Relaxed structures: InS

Biaxial strain was applied to a sheet of InS in its plane. Positive strain is tensile. Only the atoms relaxed in the strained cells.

A sheet of InS, relaxed in r2SCAN (VASP):
4
Lattice="3.9179 0 0 -1.9589 5.5037 0 0 0 16.1973" pbc="T T F"
S 1.959 2.381 6.55
In 0 1.348 7.77
In 1.959 4.156 8.428
S 0 3.123 9.648

A sheet of InS, relaxed in SCAN (GPAW):
4
Lattice="3.8993 0 0 -1.9497 5.4616 0 0 0 16.1973" pbc="T T F"
S 1.95 2.363 6.553
In 0 1.327 7.772
In 1.95 4.135 8.425
S 0 3.099 9.644

A sheet of InS, relaxed in rSCAN (VASP):
4
Lattice="3.9177 0 0 -1.9588 5.4967 0 0 0 16.1973" pbc="T T F"
S 1.959 2.379 6.551
In 0 1.348 7.766
In 1.959 4.149 8.431
S 0 3.117 9.646

A sheet of InS, relaxed in PW91 (SIESTA):
4
Lattice="3.9823 0 0 -1.9911 5.5631 0 0 0 16.1973" pbc="T T F"
S 1.991 2.408 6.514
In 0 1.362 7.768
In 1.991 4.201 8.429
S 0 3.155 9.683

A sheet of InS, -1% biaxial strain in its plane, relaxed in r2SCAN (VASP):
4
Lattice="3.878 0 0 -1.939 5.4471 0 0 0 16.1973" pbc="T T F"
S 1.939 2.379 6.527
In 0 1.334 7.751
In 1.939 4.113 8.446
S 0 3.068 9.671

A sheet of InS, -1% biaxial strain in its plane, relaxed in LDA (VASP):
4
Lattice="3.7996 0 0 -1.8998 5.371 0 0 0 16.1973" pbc="T T F"
S 1.9 2.352 6.529
In 0 1.312 7.765
In 1.9 4.059 8.432
S 0 3.019 9.668

A sheet of InS, -1% biaxial strain in its plane, relaxed in PBE (Quantum ESPRESSO):
4
Lattice="3.9189 0 0 -1.9594 5.4895 0 0 0 16.1973" pbc="T T F"
S 1.959 2.393 6.516
In 0 1.347 7.752
In 1.959 4.142 8.446
S 0 3.096 9.681

A sheet of InS, -1% biaxial strain in its plane, relaxed in rSCAN (VASP):
4
Lattice="3.8798 0 0 -1.9399 5.4427 0 0 0 16.1973" pbc="T T F"
S 1.94 2.373 6.531
In 0 1.335 7.755
In 1.94 4.108 8.442
S 0 3.07 9.666

A sheet of InS, -1% biaxial strain in its plane, relaxed in PW91 (SIESTA):
4
Lattice="3.9428 0 0 -1.9714 5.5084 0 0 0 16.1973" pbc="T T F"
S 1.971 2.405 6.493
In 0 1.349 7.752
In 1.971 4.159 8.445
S 0 3.104 9.705

A sheet of InS, -0.5% biaxial strain in its plane, relaxed in r2SCAN (VASP):
4
Lattice="3.8975 0 0 -1.9488 5.4747 0 0 0 16.1973" pbc="T T F"
S 1.949 2.38 6.538
In 0 1.341 7.76
In 1.949 4.134 8.437
S 0 3.095 9.659

A sheet of InS, -0.5% biaxial strain in its plane, relaxed in LDA (VASP):
4
Lattice="3.8188 0 0 -1.9094 5.3981 0 0 0 16.1973" pbc="T T F"
S 1.909 2.353 6.541
In 0 1.318 7.774
In 1.909 4.08 8.423
S 0 3.045 9.657

A sheet of InS, -0.5% biaxial strain in its plane, relaxed in PBE (Quantum ESPRESSO):
4
Lattice="3.9386 0 0 -1.9693 5.5172 0 0 0 16.1973" pbc="T T F"
S 1.969 2.395 6.527
In 0 1.354 7.761
In 1.969 4.163 8.437
S 0 3.123 9.67

A sheet of InS, -0.5% biaxial strain in its plane, relaxed in rSCAN (VASP):
4
Lattice="3.8994 0 0 -1.9497 5.4702 0 0 0 16.1973" pbc="T T F"
S 1.95 2.375 6.542
In 0 1.341 7.761
In 1.95 4.129 8.436
S 0 3.095 9.656

A sheet of InS, -0.5% biaxial strain in its plane, relaxed in PW91 (SIESTA):
4
Lattice="3.9627 0 0 -1.9813 5.5363 0 0 0 16.1973" pbc="T T F"
S 1.981 2.406 6.504
In 0 1.356 7.761
In 1.981 4.18 8.437
S 0 3.13 9.694

A sheet of InS, +0.5% biaxial strain in its plane, relaxed in r2SCAN (VASP):
4
Lattice="3.9367 0 0 -1.9684 5.5297 0 0 0 16.1973" pbc="T T F"
S 1.968 2.382 6.56
In 0 1.354 7.778
In 1.968 4.175 8.42
S 0 3.147 9.637

A sheet of InS, +0.5% biaxial strain in its plane, relaxed in LDA (VASP):
4
Lattice="3.8571 0 0 -1.9286 5.4523 0 0 0 16.1973" pbc="T T F"
S 1.929 2.356 6.564
In 0 1.33 7.79
In 1.929 4.122 8.408
S 0 3.097 9.634

A sheet of InS, +0.5% biaxial strain in its plane, relaxed in PBE (Quantum ESPRESSO):
4
Lattice="3.9782 0 0 -1.9891 5.5726 0 0 0 16.1973" pbc="T T F"
S 1.989 2.398 6.549
In 0 1.368 7.777
In 1.989 4.205 8.42
S 0 3.175 9.648

A sheet of InS, +0.5% biaxial strain in its plane, relaxed in rSCAN (VASP):
4
Lattice="3.9386 0 0 -1.9693 5.5252 0 0 0 16.1973" pbc="T T F"
S 1.969 2.383 6.563
In 0 1.354 7.77
In 1.969 4.171 8.427
S 0 3.142 9.634

A sheet of InS, +0.5% biaxial strain in its plane, relaxed in PW91 (SIESTA):
4
Lattice="4.0025 0 0 -2.0013 5.5919 0 0 0 16.1973" pbc="T T F"
S 2.001 2.409 6.525
In 0 1.369 7.777
In 2.001 4.223 8.42
S 0 3.183 9.672

A sheet of InS, +1% biaxial strain in its plane, relaxed in r2SCAN (VASP):
4
Lattice="3.9563 0 0 -1.9781 5.5572 0 0 0 16.1973" pbc="T T F"
S 1.978 2.384 6.572
In 0 1.361 7.787
In 1.978 4.196 8.411
S 0 3.174 9.625

A sheet of InS, +1% biaxial strain in its plane, relaxed in LDA (VASP):
4
Lattice="3.8763 0 0 -1.9382 5.4795 0 0 0 16.1973" pbc="T T F"
S 1.938 2.358 6.575
In 0 1.336 7.797
In 1.938 4.143 8.401
S 0 3.122 9.622

A sheet of InS, +1% biaxial strain in its plane, relaxed in PBE (Quantum ESPRESSO):
4
Lattice="3.998 0 0 -1.999 5.6004 0 0 0 16.1973" pbc="T T F"
S 1.999 2.399 6.562
In 0 1.374 7.786
In 1.999 4.226 8.411
S 0 3.201 9.636

A sheet of InS, +1% biaxial strain in its plane, relaxed in rSCAN (VASP):
4
Lattice="3.9582 0 0 -1.9791 5.5527 0 0 0 16.1973" pbc="T T F"
S 1.979 2.384 6.575
In 0 1.36 7.779
In 1.979 4.193 8.419
S 0 3.168 9.622

A sheet of InS, +1% biaxial strain in its plane, relaxed in PW91 (SIESTA):
4
Lattice="4.0224 0 0 -2.0112 5.6197 0 0 0 16.1973" pbc="T T F"
S 2.011 2.411 6.537
In 0 1.376 7.785
In 2.011 4.244 8.412
S 0 3.209 9.661
